Orthorhombic AuC4N3 from first principles

This crystal was modelled from AgC4N3 (Ima2) by replacing Ag by Au.

How was it computed?
HSE06+D3: hybrid DFT (VASP), gave the structure
r2SCAN+D3(BJ): meta-GGA DFT (our DFT code), relaxed for itself

Computing times, on virtual CPUs of a shared AMD EPYC server
Method | k-points | One run
HSE06+D3 (VASP) | 2×2×2 | not given
r2SCAN+D3(BJ) (our DFT code) | 5×5×5 | 67 s on 1 CPU
r2SCAN+rVV10 (VASP) | 5×5×5 | not given
sX-LDA (VASP) | 3×3×3 | not given
HSE06+BSE (VASP) | 5×5×5 | not given
One run is the wall time to compute the 16-atom cell from scratch, at fixed geometry with those k-points, plus any analysis of its bands, orbitals and charges, which differs between methods. Semilocal runs correct the energies, forces and stresses of HSE06+D3 (VASP) for a coarse k-mesh, and a single run's time leaves them out. The time of a method with +BSE in its name includes its semilocal bands and screening, but not the run whose gap it borrows.

A machine-learned potential finds that this structure, once disturbed, distorts and gains at least 39 meV per atom. The formation energy's elemental references include diamond-cubic C. HSE06+D3 (VASP): In tests on layered crystals, this functional mostly had a layer's own lattice within 1%, but put the layers 2 to 3% too far apart. The HSE06+D3 k-mesh is coarse, which can put its gap about 0.1 eV off.

Where are the atoms?
The crystal is orthorhombic (Ima2). Its primitive cell in fractional coordinates:
a, b, c = 7.238, 7.238, 7.238 Å; α, β, γ = 118.26°, 85.61°, 127.1°
C 0.4838 0.676 0.3078
C 0.3683 0.176 0.6922
C 0.7362 0.8609 0.3753
C 0.4856 0.3609 0.6247
C 0.8631 0.1233 0.5638
C 0.5595 0.2993 0.4362
C 0.8631 0.7993 0.2398
C 0.5595 0.6233 0.7602
N 0.2742 0.024 0.7502
N 0.2738 0.524 0.2498
N 0.9701 0.7505 0.1277
N 0.6228 0.8424 0.8723
N 0.9701 0.3424 0.7197
N 0.6228 0.2505 0.2803
Au 0.1184 0.7672 0.8512
Au 0.916 0.2672 0.1488

What does the calculation predict?
Band gap (eV): HSE06+D3 gives 4.50, r2SCAN+D3(BJ) gives 3.41
Formation energy (eV/atom): r2SCAN+D3(BJ) gives 0.577
Volume per atom (Å³): HSE06+D3 gives 15.90, r2SCAN+D3(BJ) gives 14.85
Harmonic-mean hole mass (m_e): r2SCAN+D3(BJ) gives 1.63

In HSE06+D3 the gap is indirect. Excitons were added by the Bethe-Salpeter equation (HSE06+BSE, in VASP), on PBEsol bands moved rigidly to the gap of HSE06+D3. In tests, such excitons' binding energies lay up to 35% above those of published calculations. The ions are held still. In a polar crystal their screening weakens the real binding, at times severalfold if it is well under 1 eV. The equation's k-mesh and limited bands can put its refractive index 5% off, or 10% near the absorption edge. HSE06's gap is often 1 to 3 eV too narrow in a wide-gap crystal, and about 1 eV in a thin film, which puts the excitons too low by as much, and an index up to 15% too high. In HSE06+BSE, the lowest direct exciton's binding energy is 1.43 eV, the lowest bright exciton's energy is 3.20 eV and the mean refractive index at 589 nm is 2.24. The binding energy counts from the smallest direct gap, and that exciton is dark or weak.

What is known of its stability?
At 0 K, HSE06+D3 finds it unstable, with imaginary vibration at the zone centre (down to 109i cm⁻¹). In r2SCAN+D3(BJ) it is unstable against its elements.